Relaxed structures: Bi2Te2S

Sheets with different numbers of (0001) layers were taken from layered Bi2Te2S, stacked as in the bulk. Each sheet stands free in vacuum, and its atoms and in-plane lattice relaxed.

A sheet of Bi2Te2S (R3m), 1 layer, relaxed in PBE+D3(BJ) (VASP):
5
Lattice="4.2382 0 0 -2.1191 3.6704 0 0 0 20.2774" pbc="T T F"
S 0 2.447 6.492
Bi 2.119 1.223 7.787
Te 0 0 9.897
Bi 0 2.447 12.002
Te 2.119 1.223 13.807

A sheet of Bi2Te2S (R3m), 2 layers, relaxed in PBE+D3(BJ) (VASP):
10
Lattice="4.25 0 0 -2.125 3.6806 0 0 0 29.9409" pbc="T T F"
S 0 2.454 6.439
Bi 2.125 1.227 7.724
Te 0 0 9.835
Bi 0 2.454 11.935
Te 2.125 1.227 13.734
S 0 0 16.226
Bi 0 2.454 17.532
Te 2.125 1.227 19.62
Bi 0 0 21.723
Te 0 2.454 23.521

A sheet of Bi2Te2S (R3m), 3 layers, relaxed in PBE+D3(BJ) (VASP):
15
Lattice="4.2538 0 0 -2.1269 3.6839 0 0 0 39.6044" pbc="T T F"
S 0 2.456 6.383
Bi 2.127 1.228 7.666
Te 0 0 9.776
Bi 0 2.456 11.876
Te 2.127 1.228 13.673
S 0 0 16.165
Bi 0 2.456 17.47
Te 2.127 1.228 19.559
Bi 0 0 21.665
Te 0 2.456 23.458
S 2.127 1.228 25.948
Bi 0 0 27.254
Te 0 2.456 29.339
Bi 2.127 1.228 31.442
Te 0 0 33.236
